Relaxed structures: ZrWMo2S8

One point defect at a time was put into ZrWMo2S8: S vacancy (site 4 of 8); S vacancy (site 8 of 8); Mo vacancy (site 1 of 2). The perfect cell has 36 atoms. Its lattice was held, and the atoms relaxed.

A neutral S vacancy (site 4 of 8) in ZrWMo2S8 (P3m1), 36-atom cell, relaxed in r2SCAN+rVV10:
{"group": "P31m", "cell": {"a": 5.655, "c": 24.801}, "sites": [["Mo", "1a", 0, 0, 0.3723], ["Mo", "2b", "1/3", "2/3", 0.3722], ["Mo", "3c", 0, 0.6586, 0.1249], ["S", "1a", 0, 0, 0.1818], ["S", "1a", 0, 0, 0.5584], ["S", "1a", 0, 0, 0.6916], ["S", "2b", "1/3", "2/3", 0.0634], ["S", "2b", "1/3", "2/3", 0.1876], ["S", "2b", "1/3", "2/3", 0.5584], ["S", "2b", "1/3", "2/3", 0.6916], ["S", "3c", 0, 0.6665, 0.4339], ["S", "3c", 0, 0.6667, 0.8164], ["S", "3c", 0, 0.6667, 0.9399], ["S", "3c", 0, 0.667, 0.3107], ["W", "1a", 0, 0, 0.8782], ["W", "2b", "1/3", "2/3", 0.8782], ["Zr", "3c", 0, 0.6667, 0.6249]]}

A neutral S vacancy (site 4 of 8) in ZrWMo2S8 (P3m1), 36-atom cell, relaxed in rVV10:
{"group": "P31m", "cell": {"a": 5.728, "c": 24.747}, "sites": [["Mo", "1a", 0, 0, 0.3723], ["Mo", "2b", "1/3", "2/3", 0.3722], ["Mo", "3c", 0, 0.6575, 0.1247], ["S", "1a", 0, 0, 0.1823], ["S", "1a", 0, 0, 0.5575], ["S", "1a", 0, 0, 0.6923], ["S", "2b", "1/3", "2/3", 0.0622], ["S", "2b", "1/3", "2/3", 0.1885], ["S", "2b", "1/3", "2/3", 0.5575], ["S", "2b", "1/3", "2/3", 0.6923], ["S", "3c", 0, 0.6665, 0.4348], ["S", "3c", 0, 0.6667, 0.9411], ["S", "3c", 0, 0.6668, 0.8155], ["S", "3c", 0, 0.6672, 0.3098], ["W", "1a", 0, 0, 0.8784], ["W", "2b", "1/3", "2/3", 0.8783], ["Zr", "3c", 0, 0.6667, 0.6249]]}

A neutral S vacancy (site 8 of 8) in ZrWMo2S8 (P3m1), 36-atom cell, relaxed in r2SCAN+rVV10:
{"group": "P31m", "cell": {"a": 5.655, "c": 24.801}, "sites": [["Mo", "1a", 0, 0, 0.3727], ["Mo", "2b", "1/3", "2/3", 0.373], ["Mo", "3c", 0, "2/3", 0.1251], ["S", "1a", 0, 0, 0.0635], ["S", "1a", 0, 0, 0.1867], ["S", "1a", 0, 0, 0.6946], ["S", "2b", "1/3", "2/3", 0.0635], ["S", "2b", "1/3", "2/3", 0.1867], ["S", "2b", "1/3", "2/3", 0.5578], ["S", "2b", "1/3", "2/3", 0.6909], ["S", "3c", 0, 0.6663, 0.3113], ["S", "3c", 0, 0.6665, 0.9386], ["S", "3c", 0, 0.667, 0.8152], ["S", "3c", 0, 0.6674, 0.4345], ["W", "1a", 0, 0, 0.8769], ["W", "2b", "1/3", "2/3", 0.8768], ["Zr", "3c", 0, 0.6708, 0.6257]]}

A neutral S vacancy (site 8 of 8) in ZrWMo2S8 (P3m1), 36-atom cell, relaxed in rVV10:
{"group": "P31m", "cell": {"a": 5.728, "c": 24.747}, "sites": [["Mo", "1a", 0, 0, 0.3728], ["Mo", "2b", "1/3", "2/3", 0.3732], ["Mo", "3c", 0, 0.6667, 0.1252], ["S", "1a", 0, 0, 0.0627], ["S", "1a", 0, 0, 0.1878], ["S", "1a", 0, 0, 0.6938], ["S", "2b", "1/3", "2/3", 0.0627], ["S", "2b", "1/3", "2/3", 0.1878], ["S", "2b", "1/3", "2/3", 0.5566], ["S", "2b", "1/3", "2/3", 0.6921], ["S", "3c", 0, 0.6663, 0.3105], ["S", "3c", 0, 0.6664, 0.9395], ["S", "3c", 0, 0.6673, 0.814], ["S", "3c", 0, 0.6676, 0.4356], ["W", "1a", 0, 0, 0.8768], ["W", "2b", "1/3", "2/3", 0.8766], ["Zr", "3c", 0, 0.6669, 0.6256]]}

A neutral Mo vacancy (site 1 of 2) in ZrWMo2S8 (P3m1), 36-atom cell, relaxed in r2SCAN+rVV10:
35
Lattice="0 -5.6547 0 4.8971 2.8274 0 0 0 24.8008" pbc="T T T"
S 3.377 -1.902 1.622
S 1.553 0.85 1.622
S 4.848 1.053 1.622
Mo 3.259 0 2.774
Mo 4.892 -2.827 3.437
S 3.308 -1.771 4.594
S 1.701 0.843 4.594
S 4.768 0.928 4.594
S 1.627 -2.827 7.671
S 4.892 -2.827 7.674
S 3.259 0 7.679
Mo 1.626 -4.712 9.201
Mo 3.259 -1.886 9.201
Mo 4.892 0.943 9.201
S 1.627 -2.827 10.729
S 4.892 -2.827 10.73
S 3.259 0 10.727
S 3.264 -1.817 13.836
S 1.683 0.904 13.836
S 4.831 0.913 13.836
Zr 1.627 -2.827 15.361
Zr 4.892 -2.827 15.386
Zr 3.259 0 15.728
S 1.561 -4.669 17.145
S 3.255 -1.963 17.145
S 0.065 -1.849 17.145
S 1.627 -2.827 20.265
S 4.892 -2.827 20.263
S 3.259 0 20.263
W 1.627 -4.712 21.795
W 3.259 -1.884 21.795
W 4.891 0.942 21.795
S 1.627 -2.827 23.329
S 4.892 -2.827 23.321
S 3.259 0 23.326

A neutral Mo vacancy (site 1 of 2) in ZrWMo2S8 (P3m1), 36-atom cell, relaxed in rVV10:
35
Lattice="0 -5.7278 0 4.9604 2.8639 0 0 0 24.7474" pbc="T T T"
S 3.416 -1.927 1.596
S 1.575 0.864 1.596
S 4.913 1.063 1.596
Mo 3.301 0 2.758
Mo 4.955 -2.864 3.445
S 3.343 -1.801 4.606
S 1.721 0.864 4.606
S 4.84 0.937 4.606
S 1.648 -2.864 7.636
S 4.955 -2.864 7.642
S 3.301 0 7.645
Mo 1.647 -4.773 9.188
Mo 3.301 -1.91 9.188
Mo 4.956 0.955 9.188
S 1.648 -2.864 10.736
S 4.955 -2.864 10.738
S 3.301 0 10.733
S 3.307 -1.833 13.787
S 1.711 0.912 13.787
S 4.886 0.922 13.787
Zr 1.648 -2.864 15.308
Zr 4.955 -2.864 15.337
Zr 3.301 0 15.735
S 1.572 -4.724 17.129
S 3.297 -1.999 17.129
S 0.074 -1.868 17.129
S 1.648 -2.864 20.188
S 4.955 -2.864 20.186
S 3.301 0 20.185
W 1.648 -4.773 21.74
W 3.301 -1.909 21.74
W 4.955 0.954 21.74
S 1.648 -2.864 23.297
S 4.955 -2.864 23.288
S 3.301 0 23.292
